Relaxed structures: Mo5Cr

In Mo5Cr, every Cr atom was replaced by V, Fe or Re. Each began in the structure of Mo5Cr, and the atoms and the lattice relaxed within its symmetry.

Mo5V (C2/m), relaxed in r2SCAN (VASP):
{"group": "C2/m", "cell": {"a": 9.882, "b": 3.129, "c": 6.251, "beta": 108.46}, "sites": [["Mo", "2a", 0, 0, 0], ["Mo", "4i", 0.1658, 0.5, 0.8307], ["Mo", "4i", 0.1663, 0.5, 0.3354], ["V", "2c", 0, 0, 0.5]]}

Mo5V (C2/m), relaxed in PBEsol (VASP):
{"group": "C2/m", "cell": {"a": 9.806, "b": 3.106, "c": 6.207, "beta": 108.47}, "sites": [["Mo", "2a", 0, 0, 0], ["Mo", "4i", 0.1658, 0.5, 0.8305], ["Mo", "4i", 0.1661, 0.5, 0.3356], ["V", "2c", 0, 0, 0.5]]}

Mo5Fe (C2/m), spin-polarized, relaxed in PBEsol (VASP):
{"group": "C2/m", "cell": {"a": 9.686, "b": 3.116, "c": 6.156, "beta": 108.06}, "sites": [["Fe", "2c", 0, 0, 0.5], ["Mo", "2a", 0, 0, 0], ["Mo", "4i", 0.163, 0.5, 0.8279], ["Mo", "4i", 0.1682, 0.5, 0.3351]]}

Mo5Re (C2/m), relaxed in PBEsol (VASP):
{"group": "C2/m", "cell": {"a": 9.879, "b": 3.121, "c": 6.246, "beta": 108.42}, "sites": [["Mo", "2a", 0, 0, 0], ["Mo", "4i", 0.1652, 0.5, 0.8332], ["Mo", "4i", 0.1682, 0.5, 0.3335], ["Re", "2c", 0, 0, 0.5]]}
